Relaxed structures: In3GaAs2Sb2

In In3GaAs2Sb2, one Ga atom in 4 was replaced by Ge or Pb. All runs used one cell of 32 atoms, in which the atoms and the lattice relaxed.

Ge substituting for Ga in In3GaAs2Sb2 (P3m1), 1 in 4, spin-polarized, relaxed in PBEsol (VASP):
{"group": "P3m1", "cell": {"a": 8.801, "c": 14.356}, "sites": [["As", "1a", 0, 0, 0.168], ["As", "1c", "2/3", "1/3", 0.9555], ["As", "3d", 0.1707, 0.3415, 0.9568], ["As", "3d", 0.5008, 0.0016, 0.1734], ["Ga", "3d", 0.0023, 0.5012, 0.0012], ["Ge", "1a", 0, 0, 0.9919], ["In", "1a", 0, 0, 0.5048], ["In", "1c", "2/3", "1/3", 0.2314], ["In", "1c", "2/3", "1/3", 0.7721], ["In", "3d", 0.0025, 0.5013, 0.5001], ["In", "3d", 0.1661, 0.3322, 0.2266], ["In", "3d", 0.1681, 0.3363, 0.7733], ["Sb", "1a", 0, 0, 0.6999], ["Sb", "1c", "2/3", "1/3", 0.4277], ["Sb", "3d", 0.1651, 0.3303, 0.4245], ["Sb", "3d", 0.5, 0, 0.695]]}

Pb substituting for Ga in In3GaAs2Sb2 (P3m1), 1 in 4, spin-polarized, relaxed in PBEsol (VASP):
{"group": "P3m1", "cell": {"a": 8.852, "c": 14.429}, "sites": [["As", "1a", 0, 0, 0.1791], ["As", "1c", "2/3", "1/3", 0.959], ["As", "3d", 0.0015, 0.5007, 0.1746], ["As", "3d", 0.1836, 0.3673, 0.9504], ["Ga", "3d", 0.0042, 0.5021, 0.0028], ["In", "1a", 0, 0, 0.5081], ["In", "1c", "2/3", "1/3", 0.227], ["In", "1c", "2/3", "1/3", 0.7762], ["In", "3d", 0.1664, 0.3329, 0.2313], ["In", "3d", 0.1717, 0.3433, 0.7683], ["In", "3d", 0.5007, 0.0013, 0.4988], ["Pb", "1a", 0, 0, 0.9862], ["Sb", "1a", 0, 0, 0.7038], ["Sb", "1c", "2/3", "1/3", 0.4232], ["Sb", "3d", 0.1651, 0.3303, 0.4281], ["Sb", "3d", 0.5031, 0.0063, 0.6927]]}
